Relaxed structures: GaAlN2

In GaAlN2, every Ga atom was replaced by B, Sc or In. Each began in the structure of GaAlN2, and the atoms and the lattice relaxed within its symmetry.

BAlN2 (Cm), relaxed in PBE (Quantum ESPRESSO):
{"group": "Cm", "cell": {"a": 10.495, "b": 2.84, "c": 4.999, "beta": 117.67}, "sites": [["Al", "2a", 0.0051, 0, 0.678], ["Al", "2a", 0.2441, 0, 0.5753], ["B", "2a", 0.2555, 0.5, 0.0911], ["B", "2a", 0.498, 0, 0.1488], ["N", "2a", 0.1757, 0.5, 0.3096], ["N", "2a", 0.2037, 0, 0.9007], ["N", "2a", 0.4372, 0.5, 0.2509], ["N", "2a", 0.4406, 0, 0.8055]]}

ScAlN2 (C2/m), relaxed in PBE (Quantum ESPRESSO):
{"group": "C2/m", "cell": {"a": 10.614, "b": 3.487, "c": 6.207, "beta": 125.09}, "sites": [["Al", "4i", 0.1312, 0.5, 0.2932], ["N", "4i", 0.1227, 0.5, 0.9752], ["N", "4i", 0.1313, 0, 0.4499], ["Sc", "4i", 0.1202, 0, 0.7911]]}

ScAlN2 (Cm), held on the lattice of GaAlN2, relaxed in PBE (Quantum ESPRESSO):
{"group": "Cm", "cell": {"a": 11.661, "b": 3.175, "c": 5.494, "beta": 118.11}, "sites": [["Al", "2a", 0.258, 0, 0.9236], ["Al", "2a", 0.4938, 0.5, 0.3292], ["N", "2a", 0.1765, 0, 0.5386], ["N", "2a", 0.2054, 0.5, 0.0185], ["N", "2a", 0.4356, 0.5, 0.5876], ["N", "2a", 0.4435, 0, 0.1191], ["Sc", "2a", 0.0065, 0.5, 0.8277], ["Sc", "2a", 0.2406, 0.5, 0.4157]]}
